Relaxed structures: TiCu

One point defect at a time was put into TiCu: Ti vacancy; Cu vacancy. The perfect cell has 32 atoms. Its lattice was held, and the atoms relaxed.

A neutral Cu vacancy in TiCu (P4/nmm), 32-atom cell, relaxed in PBE (GPAW) (doubtful: the result may have an error that comes from the set-up or the analysis):
{"group": "I4mm", "cell": {"a": 8.844, "c": 11.849}, "sites": [["Cu", "2a", 0, 0, 0.1815], ["Cu", "4b", 0, 0.5, 0.1814], ["Cu", "8c", 0.2488, 0.2488, 0.1796], ["Cu", "8d", 0, 0.247, 0.5705], ["Cu", "8d", 0, 0.2517, 0.0701], ["Ti", "2a", 0, 0, 0.4481], ["Ti", "2a", 0, 0, 0.9531], ["Ti", "4b", 0, 0.5, 0.4449], ["Ti", "8c", 0.2495, 0.2495, 0.9468], ["Ti", "8d", 0, 0.2428, 0.8008], ["Ti", "8d", 0, 0.2498, 0.3031]]}
